Relaxed structures: LaAlO3

Biaxial strain was applied to LaAlO3 in the (11-20) plane. Positive strain is tensile. The atoms and the rest of the lattice relaxed, so that the only stress is the imposed one.

LaAlO3 (R-3c), +1% biaxial strain in the (11-20) plane, relaxed in PBEsol (VASP):
{"group": "C2/c", "cell": {"a": 9.322, "b": 5.311, "c": 5.388, "beta": 125.04}, "sites": [["Al", "4d", 0.25, 0.25, 0.5], ["La", "4e", 0, 0.2495, 0.75], ["O", "4e", 0, 0.2344, 0.25], ["O", "8f", 0.2425, 0.4688, 0.2112]]}

LaAlO3 (R-3c), +2% biaxial strain in the (11-20) plane, relaxed in PBEsol (VASP):
{"group": "C2/c", "cell": {"a": 9.414, "b": 5.281, "c": 5.442, "beta": 125.04}, "sites": [["Al", "4d", 0.25, 0.25, 0.5], ["La", "4e", 0, 0.2499, 0.75], ["O", "4e", 0, 0.2405, 0.25], ["O", "8f", 0.2454, 0.4655, 0.2106]]}

LaAlO3 (R-3c), +3% biaxial strain in the (11-20) plane, relaxed in PBEsol (VASP):
{"group": "C2/c", "cell": {"a": 9.507, "b": 5.252, "c": 5.495, "beta": 125.04}, "sites": [["Al", "4d", 0.25, 0.25, 0.5], ["La", "4e", 0, 0.2502, 0.75], ["O", "4e", 0, 0.2451, 0.25], ["O", "8f", 0.2475, 0.4631, 0.21]]}

LaAlO3 (R-3c), +3% biaxial strain in the (11-20) plane, other dimensions held, relaxed in PBEsol (VASP):
{"group": "C2/c", "cell": {"a": 9.507, "b": 5.353, "c": 5.495, "beta": 125.04}, "sites": [["Al", "4d", 0.25, 0.25, 0.5], ["La", "4e", 0, 0.2494, 0.75], ["O", "4e", 0, 0.2246, 0.25], ["O", "8f", 0.2377, 0.4659, 0.2031]]}
